Relaxed structures: BiOBr

Sheets with different numbers of (001) layers were taken from layered BiOBr, stacked as in the bulk. Each sheet stands free in vacuum, and its atoms and in-plane lattice relaxed.

BiOBr (P4/nmm), relaxed in r2SCAN+D3(BJ):
{"group": "P4/nmm", "origin": 2, "cell": {"a": 3.918, "c": 8.201}, "sites": [["Bi", "2c", 0.25, 0.25, 0.8481], ["Br", "2c", 0.25, 0.25, 0.3414], ["O", "2a", 0.25, 0.75, 0]]}

A sheet of BiOBr (P4/nmm), 1 layer, relaxed in r2SCAN+D3(BJ):
6
Lattice="3.9003 0 0 0 3.9003 0 0 0 18.7049" pbc="T T F"
Br 1.95 0 6.502
Bi 0 1.95 8.1
O 0 0 9.352
O 1.95 1.95 9.352
Bi 1.95 0 10.605
Br 0 1.95 12.203

A sheet of BiOBr (P4/nmm), 1 layer, relaxed in rVV10:
6
Lattice="3.9581 0 0 0 3.9581 0 0 0 18.7049" pbc="T T F"
Br 1.979 0 6.442
Bi 0 1.979 8.071
O 0 0 9.352
O 1.979 1.979 9.352
Bi 1.979 0 10.634
Br 0 1.979 12.263

A sheet of BiOBr (P4/nmm), 2 layers, relaxed in r2SCAN+D3(BJ):
12
Lattice="3.9081 0 0 0 3.9081 0 0 0 26.9187" pbc="T T F"
Br 1.954 0 6.488
Bi 0 1.954 8.081
O 0 0 9.33
O 1.954 1.954 9.33
Bi 1.954 0 10.58
Br 0 1.954 12.142
Br 1.954 0 14.776
Bi 0 1.954 16.339
O 0 0 17.589
O 1.954 1.954 17.589
Bi 1.954 0 18.838
Br 0 1.954 20.431

A sheet of BiOBr (P4/nmm), 2 layers, relaxed in rVV10:
12
Lattice="3.9698 0 0 0 3.9698 0 0 0 26.9187" pbc="T T F"
Br 1.985 0 6.419
Bi 0 1.985 8.042
O 0 0 9.319
O 1.985 1.985 9.319
Bi 1.985 0 10.596
Br 0 1.985 12.188
Br 1.985 0 14.73
Bi 0 1.985 16.322
O 0 0 17.6
O 1.985 1.985 17.6
Bi 1.985 0 18.877
Br 0 1.985 20.5

A sheet of BiOBr (P4/nmm), 3 layers, relaxed in r2SCAN+D3(BJ):
18
Lattice="3.9108 0 0 0 3.9108 0 0 0 35.1325" pbc="T T F"
Br 1.955 0 6.476
Bi 0 1.955 8.068
O 0 0 9.316
O 1.955 1.955 9.316
Bi 1.955 0 10.566
Br 0 1.955 12.127
Br 1.955 0 14.757
Bi 0 1.955 16.318
O 0 0 17.566
O 1.955 1.955 17.566
Bi 1.955 0 18.815
Br 0 1.955 20.375
Br 1.955 0 23.006
Bi 0 1.955 24.567
O 0 0 25.816
O 1.955 1.955 25.816
Bi 1.955 0 27.064
Br 0 1.955 28.656

A sheet of BiOBr (P4/nmm), 3 layers, relaxed in rVV10:
18
Lattice="3.9743 0 0 0 3.9743 0 0 0 35.1325" pbc="T T F"
Br 1.987 0 6.41
Bi 0 1.987 8.031
O 0 0 9.306
O 1.987 1.987 9.306
Bi 1.987 0 10.582
Br 0 1.987 12.171
Br 1.987 0 14.702
Bi 0 1.987 16.291
O 0 0 17.566
O 1.987 1.987 17.566
Bi 1.987 0 18.842
Br 0 1.987 20.43
Br 1.987 0 22.962
Bi 0 1.987 24.55
O 0 0 25.826
O 1.987 1.987 25.826
Bi 1.987 0 27.101
Br 0 1.987 28.722
